Relaxed structures: Mg2AsP7

Biaxial strain was applied to Mg2AsP7 in the (001) plane. Positive strain is tensile. Indices refer to the conventional cell of the ordered crystal (P1). The atoms and the rest of the lattice relaxed, so that the only stress is the imposed one.

Mg2AsP7 (P1), relaxed in r2SCAN+D3(BJ) (our DFT code):
10
Lattice="5.1625 -0.0007 -0.0113 -0.0062 5.113 -0.0001 -1.1548 0.0325 7.4906" pbc="T T T"
P 1.959 1.95 0.702
P 3.597 1.064 1.837
As 0.943 3.616 1.897
P 2.684 4.595 3.027
Mg 4.558 2.55 3.779
P 1.36 0.576 4.486
P 2.979 1.541 5.584
P 0.434 4.083 5.639
P 2.068 3.145 6.744
Mg 4.013 0.064 7.435

Mg2AsP7 (P1), relaxed in PBEsol0+SOC (our DFT code):
10
Lattice="5.1603 -0.0006 0.0085 -0.0062 5.0921 -0.0002 -1.1258 0.0322 7.4662" pbc="T T T"
P 1.961 1.949 0.71
P 3.595 1.074 1.843
As 0.961 3.615 1.899
P 2.694 4.581 3.027
Mg 4.569 2.54 3.786
P 1.378 0.568 4.48
P 2.99 1.52 5.579
P 0.464 4.052 5.627
P 2.092 3.126 6.732
Mg 4.039 0.063 7.431

Mg2AsP7 (P1), relaxed in LDA (SIESTA):
10
Lattice="5.1214 -0.0005 -0.0177 -0.006 5.0919 0 -1.1552 0.0325 7.4846" pbc="T T T"
P 1.931 1.923 0.686
P 3.591 1.065 1.828
As 0.911 3.606 1.897
P 2.682 4.567 3.035
Mg 4.52 2.535 3.773
P 1.326 0.588 4.469
P 2.963 1.533 5.574
P 0.401 4.063 5.634
P 2.056 3.149 6.745
Mg 3.966 0.06 7.419

Mg2AsP7 (P1), -2% biaxial strain in the (001) plane, relaxed in HSE06 (our DFT code):
10
Lattice="5.0965 -0.0011 0.0152 -0.0066 5.033 -0.0001 -1.1014 0.0319 7.6047" pbc="T T T"
P 1.937 1.921 0.731
P 3.572 1.068 1.884
As 0.931 3.579 1.934
P 2.667 4.525 3.082
Mg 4.519 2.509 3.863
P 1.367 0.566 4.571
P 2.98 1.497 5.69
P 0.447 4 5.731
P 2.076 3.094 6.856
Mg 3.997 0.059 7.574

Mg2AsP7 (P1), -2% biaxial strain in the (001) plane, relaxed in PBEsol (our DFT code):
10
Lattice="5.0593 -0.0014 0.0079 -0.0068 5.0016 -0.0014 -1.1041 0.0298 7.6056" pbc="T T T"
P 1.91 1.896 0.722
P 3.564 1.063 1.871
As 0.904 3.559 1.938
P 2.663 4.487 3.083
Mg 4.48 2.488 3.857
P 1.335 0.571 4.563
P 2.963 1.486 5.681
P 0.416 3.971 5.732
P 2.062 3.086 6.858
Mg 3.955 0.055 7.566

Mg2AsP7 (P1), -2% biaxial strain in the (001) plane, relaxed in r2SCAN (our DFT code):
10
Lattice="5.1029 -0.0006 0.0008 -0.006 5.0473 0.0001 -1.1243 0.0321 7.6217" pbc="T T T"
P 1.937 1.925 0.727
P 3.573 1.061 1.878
As 0.923 3.579 1.934
P 2.662 4.535 3.08
Mg 4.515 2.517 3.856
P 1.355 0.571 4.577
P 2.972 1.512 5.693
P 0.428 4.021 5.739
P 2.06 3.106 6.862
Mg 3.981 0.059 7.578

Mg2AsP7 (P1), -2% biaxial strain in the (001) plane, relaxed in r2SCAN+D3(BJ) (our DFT code):
10
Lattice="5.0582 -0.0007 -0.0061 -0.0061 5.0116 -0.0006 -1.1248 0.0309 7.5828" pbc="T T T"
P 1.915 1.903 0.715
P 3.549 1.049 1.863
As 0.904 3.55 1.922
P 2.641 4.496 3.065
Mg 4.471 2.498 3.828
P 1.332 0.573 4.545
P 2.946 1.505 5.658
P 0.407 3.996 5.708
P 2.037 3.091 6.828
Mg 3.934 0.056 7.533

Mg2AsP7 (P1), -2% biaxial strain in the (001) plane, relaxed in PBEsol0+SOC (our DFT code):
10
Lattice="5.0563 -0.0013 0.0145 -0.0067 4.9913 -0.0008 -1.0935 0.0307 7.5577" pbc="T T T"
P 1.916 1.901 0.723
P 3.548 1.06 1.869
As 0.922 3.55 1.924
P 2.651 4.483 3.066
Mg 4.484 2.487 3.836
P 1.35 0.565 4.539
P 2.96 1.484 5.652
P 0.437 3.965 5.697
P 2.063 3.073 6.817
Mg 3.963 0.055 7.528

Mg2AsP7 (P1), -2% biaxial strain in the (001) plane, relaxed in LDA (SIESTA):
10
Lattice="5.0197 -0.0009 -0.0084 -0.0062 4.9898 -0.0002 -1.1197 0.0315 7.5872" pbc="T T T"
P 1.89 1.876 0.703
P 3.547 1.054 1.859
As 0.875 3.543 1.926
P 2.642 4.469 3.078
Mg 4.437 2.483 3.832
P 1.304 0.583 4.539
P 2.937 1.495 5.659
P 0.377 3.973 5.712
P 2.029 3.093 6.839
Mg 3.896 0.053 7.531

Mg2AsP7 (P1), -1% biaxial strain in the (001) plane, relaxed in HSE06 (our DFT code):
10
Lattice="5.1485 -0.0011 0.0129 -0.0066 5.0843 0.0002 -1.1165 0.0327 7.5604" pbc="T T T"
P 1.959 1.945 0.725
P 3.595 1.076 1.872
As 0.951 3.613 1.922
P 2.688 4.576 3.064
Mg 4.562 2.535 3.839
P 1.381 0.567 4.543
P 2.996 1.514 5.655
P 0.46 4.043 5.697
P 2.091 3.121 6.815
Mg 4.036 0.063 7.528

Mg2AsP7 (P1), -1% biaxial strain in the (001) plane, relaxed in PBEsol (our DFT code):
10
Lattice="5.1109 -0.0014 0.0041 -0.0069 5.0526 -0.0012 -1.1211 0.0305 7.5546" pbc="T T T"
P 1.932 1.919 0.714
P 3.587 1.069 1.857
As 0.923 3.591 1.923
P 2.683 4.536 3.062
Mg 4.522 2.514 3.829
P 1.348 0.573 4.529
P 2.977 1.505 5.64
P 0.429 4.016 5.693
P 2.076 3.114 6.812
Mg 3.992 0.058 7.511

Mg2AsP7 (P1), -1% biaxial strain in the (001) plane, relaxed in r2SCAN (our DFT code):
10
Lattice="5.155 -0.0006 -0.0012 -0.0061 5.0988 0.0003 -1.1387 0.0328 7.5762" pbc="T T T"
P 1.959 1.949 0.721
P 3.597 1.069 1.866
As 0.942 3.613 1.921
P 2.684 4.586 3.061
Mg 4.559 2.543 3.832
P 1.37 0.572 4.548
P 2.988 1.529 5.657
P 0.442 4.065 5.705
P 2.076 3.133 6.821
Mg 4.022 0.063 7.531

Mg2AsP7 (P1), -1% biaxial strain in the (001) plane, relaxed in r2SCAN+D3(BJ) (our DFT code):
10
Lattice="5.1098 -0.0007 -0.0085 -0.0061 5.0627 -0.0004 -1.1395 0.0316 7.5359" pbc="T T T"
P 1.937 1.927 0.709
P 3.573 1.057 1.85
As 0.923 3.584 1.91
P 2.663 4.546 3.046
Mg 4.514 2.524 3.803
P 1.346 0.575 4.515
P 2.962 1.523 5.621
P 0.42 4.039 5.673
P 2.052 3.118 6.786
Mg 3.974 0.06 7.483

Mg2AsP7 (P1), -1% biaxial strain in the (001) plane, relaxed in PBEsol0+SOC (our DFT code):
10
Lattice="5.1079 -0.0013 0.0116 -0.0068 5.0423 -0.0005 -1.1094 0.0315 7.511" pbc="T T T"
P 1.938 1.925 0.717
P 3.571 1.067 1.856
As 0.941 3.583 1.911
P 2.672 4.532 3.046
Mg 4.526 2.513 3.811
P 1.363 0.567 4.508
P 2.975 1.502 5.615
P 0.45 4.009 5.661
P 2.077 3.1 6.774
Mg 4.001 0.058 7.479

Mg2AsP7 (P1), -1% biaxial strain in the (001) plane, relaxed in LDA (SIESTA):
10
Lattice="5.071 -0.0009 -0.0128 -0.0063 5.0407 -0.0001 -1.1373 0.0319 7.5348" pbc="T T T"
P 1.911 1.899 0.694
P 3.569 1.059 1.843
As 0.893 3.574 1.911
P 2.662 4.518 3.056
Mg 4.479 2.509 3.802
P 1.315 0.586 4.504
P 2.95 1.514 5.616
P 0.389 4.018 5.672
P 2.043 3.121 6.792
Mg 3.932 0.056 7.474

Mg2AsP7 (P1), +1% biaxial strain in the (001) plane, relaxed in HSE06 (our DFT code):
10
Lattice="5.2526 -0.0011 0.0071 -0.0068 5.187 0.0011 -1.1483 0.0347 7.4769" pbc="T T T"
P 2.004 1.994 0.715
P 3.642 1.092 1.849
As 0.989 3.68 1.898
P 2.73 4.677 3.027
Mg 4.646 2.589 3.792
P 1.411 0.568 4.49
P 3.027 1.55 5.588
P 0.486 4.13 5.634
P 2.119 3.173 6.737
Mg -1.136 0.074 7.432

Mg2AsP7 (P1), +1% biaxial strain in the (001) plane, relaxed in PBEsol (our DFT code):
10
Lattice="5.2142 -0.0015 -0.0044 -0.007 5.1547 -0.0004 -1.1562 0.0325 7.458" pbc="T T T"
P 1.975 1.967 0.699
P 3.632 1.082 1.828
As 0.961 3.655 1.896
P 2.723 4.636 3.021
Mg 4.606 2.566 3.773
P 1.373 0.577 4.465
P 3.004 1.543 5.561
P 0.453 4.106 5.62
P 2.102 3.169 6.722
Mg 4.065 0.065 7.405

Mg2AsP7 (P1), +1% biaxial strain in the (001) plane, relaxed in r2SCAN (our DFT code):
10
Lattice="5.2591 -0.0006 -0.0064 -0.0062 5.2018 0.001 -1.1689 0.0345 7.4908" pbc="T T T"
P 2.004 1.997 0.711
P 3.644 1.084 1.842
As 0.981 3.68 1.898
P 2.726 4.687 3.024
Mg 4.644 2.597 3.785
P 1.4 0.573 4.494
P 3.021 1.564 5.589
P 0.469 4.152 5.641
P 2.105 3.185 6.742
Mg -1.156 0.074 7.448

Mg2AsP7 (P1), +1% biaxial strain in the (001) plane, relaxed in r2SCAN+D3(BJ) (our DFT code):
10
Lattice="5.2131 -0.0007 -0.0146 -0.0063 5.165 0.0003 -1.1705 0.0334 7.4471" pbc="T T T"
P 1.98 1.975 0.697
P 3.62 1.071 1.824
As 0.961 3.65 1.885
P 2.705 4.646 3.008
Mg 4.599 2.576 3.754
P 1.374 0.577 4.458
P 2.994 1.559 5.549
P 0.446 4.127 5.606
P 2.082 3.172 6.703
Mg -1.161 0.069 7.404

Mg2AsP7 (P1), +1% biaxial strain in the (001) plane, relaxed in PBEsol0+SOC (our DFT code):
10
Lattice="5.2111 -0.0013 0.0046 -0.0069 5.1441 0.0003 -1.1427 0.0333 7.4228" pbc="T T T"
P 1.982 1.973 0.705
P 3.617 1.081 1.83
As 0.979 3.648 1.887
P 2.713 4.632 3.008
Mg 4.61 2.566 3.761
P 1.391 0.569 4.451
P 3.004 1.538 5.543
P 0.475 4.096 5.594
P 2.104 3.153 6.691
Mg -1.135 0.068 7.379

Mg2AsP7 (P1), +1% biaxial strain in the (001) plane, relaxed in LDA (SIESTA):
10
Lattice="5.1735 -0.0009 -0.0232 -0.0064 5.1426 0.0003 -1.1742 0.0331 7.4356" pbc="T T T"
P 1.953 1.945 0.677
P 3.614 1.07 1.812
As 0.929 3.636 1.882
P 2.702 4.616 3.014
Mg 4.56 2.561 3.743
P 1.338 0.591 4.436
P 2.976 1.552 5.533
P 0.411 4.108 5.596
P 2.068 3.176 6.7
Mg 4.002 0.063 7.365

Mg2AsP7 (P1), +2% biaxial strain in the (001) plane, relaxed in HSE06 (our DFT code):
10
Lattice="5.3046 -0.0012 0.0035 -0.0068 5.2384 0.0017 -1.1652 0.0359 7.438" pbc="T T T"
P 2.026 2.019 0.71
P 3.665 1.1 1.837
As 1.008 3.714 1.887
P 2.75 4.728 3.01
Mg 4.686 2.617 3.769
P 1.425 0.568 4.465
P 3.042 1.567 5.556
P 0.498 4.174 5.604
P 2.131 3.198 6.7
Mg -1.148 0.082 7.394

Mg2AsP7 (P1), +2% biaxial strain in the (001) plane, relaxed in PBEsol (our DFT code):
10
Lattice="5.2658 -0.0015 -0.0096 -0.0071 5.2057 -0.0003 -1.175 0.0328 7.4127" pbc="T T T"
P 1.997 1.991 0.691
P 3.654 1.088 1.814
As 0.979 3.686 1.882
P 2.742 4.685 3
Mg 4.645 2.593 3.746
P 1.386 0.578 4.434
P 3.018 1.562 5.523
P 0.463 4.15 5.585
P 2.114 3.194 6.679
Mg -1.163 0.074 7.366

Mg2AsP7 (P1), +2% biaxial strain in the (001) plane, relaxed in r2SCAN (our DFT code):
10
Lattice="5.3112 -0.0006 -0.0097 -0.0063 5.2533 0.0017 -1.1852 0.0358 7.4507" pbc="T T T"
P 2.025 2.022 0.706
P 3.668 1.092 1.83
As 1 3.714 1.887
P 2.747 4.738 3.007
Mg 4.685 2.624 3.761
P 1.415 0.573 4.468
P 3.036 1.582 5.556
P 0.481 4.196 5.61
P 2.118 3.211 6.704
Mg -1.167 0.082 7.409

Mg2AsP7 (P1), +2% biaxial strain in the (001) plane, relaxed in r2SCAN+D3(BJ) (our DFT code):
10
Lattice="5.2647 -0.0007 -0.0183 -0.0063 5.2161 0.0007 -1.187 0.0342 7.4051" pbc="T T T"
P 2.002 1.999 0.691
P 3.643 1.078 1.811
As 0.979 3.682 1.874
P 2.725 4.696 2.989
Mg 4.639 2.604 3.73
P 1.389 0.578 4.431
P 3.009 1.577 5.514
P 0.458 4.171 5.574
P 2.095 3.197 6.664
Mg -1.173 0.075 7.362

Mg2AsP7 (P1), +2% biaxial strain in the (001) plane, relaxed in PBEsol0+SOC (our DFT code):
10
Lattice="5.2627 -0.0013 0.0004 -0.007 5.195 0.0007 -1.1603 0.0343 7.3812" pbc="T T T"
P 2.004 1.997 0.699
P 3.64 1.088 1.817
As 0.998 3.681 1.875
P 2.733 4.682 2.989
Mg 4.65 2.594 3.736
P 1.405 0.569 4.424
P 3.018 1.556 5.509
P 0.486 4.14 5.562
P 2.116 3.178 6.652
Mg -1.148 0.074 7.338

Mg2AsP7 (P1), +2% biaxial strain in the (001) plane, relaxed in LDA (SIESTA):
10
Lattice="5.2247 -0.0009 -0.0296 -0.0065 5.1935 0.0006 -1.1941 0.034 7.3885" pbc="T T T"
P 1.974 1.969 0.668
P 3.636 1.076 1.796
As 0.947 3.667 1.868
P 2.72 4.665 2.993
Mg 4.6 2.587 3.714
P 1.35 0.592 4.403
P 2.988 1.572 5.493
P 0.421 4.154 5.56
P 2.079 3.203 6.655
Mg 4.037 0.068 7.312

Mg2AsP7 (P1), +2% biaxial strain in the (001) plane, other dimensions held, relaxed in HSE06 (our DFT code):
10
Lattice="5.3046 -0.0012 0.0102 -0.0068 5.2384 0.0005 -1.1553 0.0343 7.5174" pbc="T T T"
P 2.029 2.024 0.726
P 3.666 1.107 1.863
As 1.009 3.72 1.906
P 2.751 4.733 3.038
Mg 4.69 2.617 3.815
P 1.435 0.561 4.522
P 3.051 1.558 5.623
P 0.507 4.165 5.663
P 2.138 3.19 6.768
Mg -1.136 0.081 7.474

Mg2AsP7 (P1), +2% biaxial strain in the (001) plane, other dimensions held, relaxed in PBEsol (our DFT code):
10
Lattice="5.2658 -0.0015 0 -0.0071 5.2057 -0.0015 -1.1613 0.0312 7.5054" pbc="T T T"
P 2.001 1.997 0.711
P 3.656 1.096 1.846
As 0.98 3.694 1.905
P 2.743 4.691 3.033
Mg 4.652 2.592 3.801
P 1.399 0.57 4.503
P 3.031 1.552 5.601
P 0.474 4.141 5.654
P 2.123 3.186 6.76
Mg -1.149 0.072 7.458

Mg2AsP7 (P1), +2% biaxial strain in the (001) plane, other dimensions held, relaxed in r2SCAN (our DFT code):
10
Lattice="5.3112 -0.0006 -0.0038 -0.0063 5.2533 0.0008 -1.1767 0.0346 7.5326" pbc="T T T"
P 2.028 2.027 0.721
P 3.669 1.099 1.856
As 1.001 3.721 1.907
P 2.748 4.743 3.036
Mg 4.688 2.624 3.808
P 1.424 0.567 4.526
P 3.044 1.574 5.624
P 0.489 4.188 5.67
P 2.123 3.203 6.775
Mg -1.157 0.079 7.49

Mg2AsP7 (P1), +2% biaxial strain in the (001) plane, other dimensions held, relaxed in r2SCAN+D3(BJ) (our DFT code):
10
Lattice="5.2647 -0.0007 -0.0106 -0.0063 5.2161 -0.0003 -1.176 0.0328 7.4903" pbc="T T T"
P 2.005 2.004 0.708
P 3.645 1.086 1.839
As 0.98 3.69 1.895
P 2.727 4.702 3.02
Mg 4.645 2.603 3.78
P 1.399 0.572 4.492
P 3.019 1.568 5.586
P 0.467 4.163 5.637
P 2.102 3.19 6.738
Mg -1.161 0.073 7.447

Mg2AsP7 (P1), +2% biaxial strain in the (001) plane, other dimensions held, relaxed in PBEsol0+SOC (our DFT code):
10
Lattice="5.2627 -0.0013 0.0086 -0.007 5.195 -0.0009 -1.1484 0.032 7.466" pbc="T T T"
P 2.007 2.003 0.716
P 3.641 1.096 1.846
As 0.999 3.688 1.895
P 2.734 4.688 3.019
Mg 4.655 2.593 3.786
P 1.416 0.562 4.486
P 3.029 1.546 5.58
P 0.496 4.131 5.625
P 2.124 3.17 6.725
Mg -1.136 0.071 7.423

Mg2AsP7 (P1), +2% biaxial strain in the (001) plane, other dimensions held, relaxed in LDA (SIESTA):
10
Lattice="5.2247 -0.0009 -0.0181 -0.0065 5.1935 -0.0002 -1.1779 0.0328 7.4847" pbc="T T T"
P 1.978 1.976 0.69
P 3.64 1.085 1.83
As 0.948 3.677 1.893
P 2.723 4.671 3.028
Mg 4.608 2.586 3.774
P 1.364 0.585 4.475
P 3.003 1.561 5.575
P 0.433 4.143 5.633
P 2.09 3.195 6.74
Mg -1.171 0.068 7.437
